Tetragonal Au4In2Sn3BiSb2 from first principles

This crystal was modelled from Au2InSn2Sb (P-4m2; itself made from AuIn2 by substitution) by replacing 25% of the Sn by Bi in an ordered pattern.

Method
The geometry is from r2SCAN (500 eV cutoff) under symmetry constraints. Values from PBEsol and the machine-learned potential PET-MAD-S 1.6 follow a separate relaxation.

Computing times, on virtual CPUs of a shared AMD EPYC server
Method | k-points | One run
r2SCAN | 6×6×6 | 2.4 min on 1 CPU
PBEsol | 6×6×6 | 90 s on 1 CPU
r2SCAN+SOC | 6×6×6 | 3 min on 4 CPUs
PET-MAD-S 1.6 | n/a | under 1 s on 1 CPU
One run is the wall time to compute the 12-atom cell from scratch, at fixed geometry with those k-points, plus any analysis of its bands, orbitals and charges, which differs between methods.

The density of states is a broadened average over interpolated bands, and can be 20% or more from the value at the Fermi level itself.

Structure
The crystal is tetragonal (I-42m). Its primitive cell in fractional coordinates:
a, b, c = 6.747, 6.747, 8.298 Å; α, β, γ = 113.99°, 113.99°, 90°
In 0 0 0
In 0.5 0.5 0
Bi 0.25 0.75 0.5
Sn 0.75 0.25 0.5
Sn 0.0028 0.5028 0.0056
Sn 0.4972 0.9972 0.9944
Sb 0.25 0.25 0.5
Sb 0.75 0.75 0.5
Au 0.1256 0.1411 0.7667
Au 0.6411 0.6256 0.7667
Au 0.3744 0.8744 0.2333
Au 0.8589 0.3589 0.2333

Properties
Formation energy (eV/atom): r2SCAN gives −0.048, PBEsol gives −0.105, PET-MAD-S 1.6 gives −0.070
Volume per atom (Å³): r2SCAN gives 25.75, PBEsol gives 25.16, PET-MAD-S 1.6 gives 25.78
Bulk modulus (GPa): PBEsol gives 77
Density of states within 0.4 eV of E_F (states/eV per atom): r2SCAN gives 0.41, PBEsol gives 0.43
Shear modulus (GPa): PBEsol gives 10
Debye temperature from elasticity (K): PBEsol gives 113

It has no band gap in r2SCAN.

Stability
At 0 K, r2SCAN finds no imaginary vibration at the zone centre, though PET-MAD-S 1.6 finds almost no stiffness against one strain.